Relaxed structures: Mg2SnSiAs4

Biaxial strain was applied to Mg2SnSiAs4 in the (110) plane. Positive strain is tensile. The atoms and the rest of the lattice relaxed, so that the only stress is the imposed one.

Mg2SnSiAs4 (I-4), -1% biaxial strain in the (110) plane, relaxed in PBEsol (GPAW):
{"group": "C2", "cell": {"a": 8.399, "b": 11.183, "c": 5.995, "beta": 134.44}, "sites": [["As", "4c", 0.2318, 0.6175, 0.9994], ["As", "4c", 0.2324, 0.3845, 0.4612], ["Mg", "2a", 0, 0.9981, 0], ["Mg", "2b", 0, 0.7484, 0.5], ["Si", "2a", 0, 0.4998, 0], ["Sn", "2b", 0, 0.2497, 0.5]]}

Mg2SnSiAs4 (I-4), -2% biaxial strain in the (110) plane, relaxed in PBEsol (GPAW):
{"group": "C2", "cell": {"a": 8.314, "b": 11.07, "c": 5.994, "beta": 133.86}, "sites": [["As", "4c", 0.2326, 0.3857, 0.46], ["As", "4c", 0.2334, 0.6185, 0.0006], ["Mg", "2a", 0, 0.9959, 0], ["Mg", "2b", 0, 0.7465, 0.5], ["Si", "2a", 0, 0.4996, 0], ["Sn", "2b", 0, 0.2494, 0.5]]}

Mg2SnSiAs4 (I-4), -3% biaxial strain in the (110) plane, relaxed in PBEsol (GPAW):
{"group": "C2", "cell": {"a": 8.229, "b": 10.958, "c": 5.996, "beta": 133.26}, "sites": [["As", "4c", 0.2329, 0.3871, 0.4588], ["As", "4c", 0.2352, 0.6196, 0.0019], ["Mg", "2a", 0, 0.9934, 0], ["Mg", "2b", 0, 0.7445, 0.5], ["Si", "2a", 0, 0.4995, 0], ["Sn", "2b", 0, 0.2491, 0.5]]}

Mg2SnSiAs4 (I-4), -3% biaxial strain in the (110) plane, other dimensions held, relaxed in PBEsol (GPAW):
{"group": "C2", "cell": {"a": 8.229, "b": 10.958, "c": 5.91, "beta": 134.13}, "sites": [["As", "4c", 0.2277, 0.6145, 0.4622], ["As", "4c", 0.2346, 0.3819, 0.0014], ["Mg", "2a", 0, 0.0039, 0], ["Mg", "2b", 0, 0.7531, 0.5], ["Si", "2a", 0, 0.5, 0], ["Sn", "2b", 0, 0.2502, 0.5]]}
